Relaxed structures: W3MoSe8

One point defect at a time was put into W3MoSe8: Se-on-W antisite (site 1 of 2); Cu interstitial. The perfect cell has 36 atoms. Its lattice was held, and the atoms relaxed.

A neutral Se-on-W antisite (site 1 of 2) in W3MoSe8 (P-6m2), 36-atom cell, relaxed in PBE+D3(BJ) (GPAW):
{"group": "Amm2", "cell": {"a": 25.533, "b": 9.833, "c": 5.677}, "sites": [["Mo", "2a", 0, 0, 0.3298], ["Mo", "4d", 0, 0.1667, 0.8298], ["Se", "2b", 0.5, 0, 0.4434], ["Se", "4c", 0.0655, 0, 0.9965], ["Se", "4c", 0.1835, 0, 0.33], ["Se", "4c", 0.3156, 0, 0.33], ["Se", "4c", 0.4318, 0, 0.9904], ["Se", "8f", 0.0655, 0.1667, 0.4965], ["Se", "8f", 0.1835, 0.1667, 0.83], ["Se", "8f", 0.3155, 0.1664, 0.83], ["Se", "8f", 0.4317, 0.1837, 0.5024], ["W", "4c", 0.2495, 0, 0.9967], ["W", "4e", 0.5, 0.1575, 0.8305], ["W", "8f", 0.2495, 0.1666, 0.4966]]}

A neutral Cu interstitial in W3MoSe8 (P-6m2), 36-atom cell, spin-polarized, relaxed in PBE+D3(BJ) (GPAW):
{"group": "P31m", "cell": {"a": 5.677, "c": 25.533}, "sites": [["Cu", "1a", 0, 0, 0.1253], ["Mo", "3c", 0, 0.6669, 0.5024], ["Se", "3c", 0, 0.3329, 0.9266], ["Se", "3c", 0, 0.3329, 0.0592], ["Se", "3c", 0, 0.3334, 0.5678], ["Se", "3c", 0, 0.3335, 0.437], ["Se", "3c", 0, 0.6666, 0.813], ["Se", "3c", 0, 0.6666, 0.6812], ["Se", "3c", 0, 0.667, 0.1912], ["Se", "3c", 0, 0.667, 0.3239], ["W", "3c", 0, 0.3323, 0.258], ["W", "3c", 0, 0.3332, 0.7471], ["W", "3c", 0, 0.6676, 0.9924]]}
